Relaxed structures: RbBa2TlI6

In RbBa2TlI6, a fraction x of the Ba atoms was replaced by Sr. Every composition used one cell of 10 atoms with 2 of these sites, and the atoms and the lattice relaxed.

RbBa2TlI6 (R3), relaxed in HSE06 (our DFT code):
{"group": "R3", "cell": {"a": 8.994, "c": 23.357}, "sites": [["Ba", "3a", 0, 0, 0.2953], ["Ba", "3a", 0, 0, 0.7986], ["I", "9b", 0.0218, 0.3096, 0.8924], ["I", "9b", 0.0283, 0.6333, 0.0609], ["Rb", "3a", 0, 0, 0.0059], ["Tl", "3a", 0, 0, 0.4982]]}

RbBa2TlI6 (R3), relaxed in vdW-DF2 (VASP):
{"group": "R3", "cell": {"a": 9.127, "c": 23.625}, "sites": [["Ba", "3a", 0, 0, 0.2016], ["Ba", "3a", 0, 0, 0.7036], ["I", "9b", 0.0417, 0.3555, 0.7737], ["I", "9b", 0.0512, 0.695, 0.2735], ["Rb", "3a", 0, 0, 0.9955], ["Tl", "3a", 0, 0, 0.5001]]}

RbBa2TlI6 (R3), relaxed in r2SCAN+SOC (our DFT code):
{"group": "R3", "cell": {"a": 8.978, "c": 23.166}, "sites": [["Ba", "3a", 0, 0, 0.2016], ["Ba", "3a", 0, 0, 0.7054], ["I", "9b", 0.0409, 0.3582, 0.7739], ["I", "9b", 0.0592, 0.6967, 0.2722], ["Rb", "3a", 0, 0, 0.9945], ["Tl", "3a", 0, 0, 0.5025]]}

RbBa2TlI6 (R3), relaxed in optB88-vdW (CP2K):
{"group": "R3", "cell": {"a": 9.009, "c": 22.59}, "sites": [["Ba", "3a", 0, 0, 0.204], ["Ba", "3a", 0, 0, 0.7072], ["I", "9b", 0.0423, 0.3607, 0.7735], ["I", "9b", 0.056, 0.6936, 0.2731], ["Rb", "3a", 0, 0, 0.9922], ["Tl", "3a", 0, 0, 0.4991]]}

RbBaSrTlI6 (R3), relaxed in PBEsol (our DFT code):
{"group": "R3", "cell": {"a": 8.755, "c": 22.197}, "sites": [["Ba", "3a", 0, 0, 0.2019], ["I", "9b", 0.0443, 0.3444, 0.774], ["I", "9b", 0.0704, 0.7022, 0.2744], ["Rb", "3a", 0, 0, 0.9916], ["Sr", "3a", 0, 0, 0.7041], ["Tl", "3a", 0, 0, 0.4995]]}

RbBaSrTlI6 (R3), relaxed in r2SCAN (our DFT code):
{"group": "R3", "cell": {"a": 8.887, "c": 22.687}, "sites": [["Ba", "3a", 0, 0, 0.7988], ["I", "9b", 0.0079, 0.3793, 0.5592], ["I", "9b", 0.0317, 0.6299, 0.0584], ["Rb", "3a", 0, 0, 0.0076], ["Sr", "3a", 0, 0, 0.2974], ["Tl", "3a", 0, 0, 0.501]]}

RbBaSrTlI6 (R3), relaxed in vdW-DF2 (VASP):
{"group": "R3", "cell": {"a": 9.028, "c": 23.12}, "sites": [["Ba", "3a", 0, 0, 0.2013], ["I", "9b", 0.0459, 0.3392, 0.774], ["I", "9b", 0.0618, 0.7016, 0.2761], ["Rb", "3a", 0, 0, 0.9934], ["Sr", "3a", 0, 0, 0.7014], ["Tl", "3a", 0, 0, 0.496]]}

RbBaSrTlI6 (R3), relaxed in r2SCAN+SOC (our DFT code):
{"group": "R3", "cell": {"a": 8.879, "c": 22.703}, "sites": [["Ba", "3a", 0, 0, 0.7992], ["I", "9b", 0.0078, 0.3778, 0.5593], ["I", "9b", 0.0317, 0.63, 0.0585], ["Rb", "3a", 0, 0, 0.0074], ["Sr", "3a", 0, 0, 0.2974], ["Tl", "3a", 0, 0, 0.5002]]}

RbBaSrTlI6 (R3), relaxed in optB88-vdW (CP2K):
{"group": "R3", "cell": {"a": 8.894, "c": 22.244}, "sites": [["Ba", "3a", 0, 0, 0.797], ["I", "9b", 0.0082, 0.3791, 0.5588], ["I", "9b", 0.0318, 0.6336, 0.058], ["Rb", "3a", 0, 0, 0.0089], ["Sr", "3a", 0, 0, 0.2967], ["Tl", "3a", 0, 0, 0.5046]]}

RbSr2TlI6 (R3), relaxed in PBEsol (our DFT code):
{"group": "R3", "cell": {"a": 8.617, "c": 21.926}, "sites": [["I", "9b", 0.0153, 0.3867, 0.5571], ["I", "9b", 0.0187, 0.6105, 0.0585], ["Rb", "3a", 0, 0, 0.0126], ["Sr", "3a", 0, 0, 0.2964], ["Sr", "3a", 0, 0, 0.801], ["Tl", "3a", 0, 0, 0.5007]]}

RbSr2TlI6 (R3), relaxed in r2SCAN (our DFT code):
{"group": "R3", "cell": {"a": 8.756, "c": 22.288}, "sites": [["I", "9b", 0.0567, 0.346, 0.7767], ["I", "9b", 0.0737, 0.7241, 0.2752], ["Rb", "3a", 0, 0, 0.9874], ["Sr", "3a", 0, 0, 0.1989], ["Sr", "3a", 0, 0, 0.7024], ["Tl", "3a", 0, 0, 0.4978]]}

RbSr2TlI6 (R3), relaxed in r2SCAN+SOC (our DFT code):
{"group": "R3", "cell": {"a": 8.748, "c": 22.305}, "sites": [["I", "9b", 0.0127, 0.3886, 0.5567], ["I", "9b", 0.0163, 0.6094, 0.0583], ["Rb", "3a", 0, 0, 0.0125], ["Sr", "3a", 0, 0, 0.2976], ["Sr", "3a", 0, 0, 0.8014], ["Tl", "3a", 0, 0, 0.5013]]}

RbSr2TlI6 (R3), relaxed in optB88-vdW (CP2K):
{"group": "R3", "cell": {"a": 8.764, "c": 21.838}, "sites": [["I", "9b", 0.0133, 0.39, 0.5564], ["I", "9b", 0.0149, 0.6112, 0.057], ["Rb", "3a", 0, 0, 0.0155], ["Sr", "3a", 0, 0, 0.2968], ["Sr", "3a", 0, 0, 0.7996], ["Tl", "3a", 0, 0, 0.5058]]}
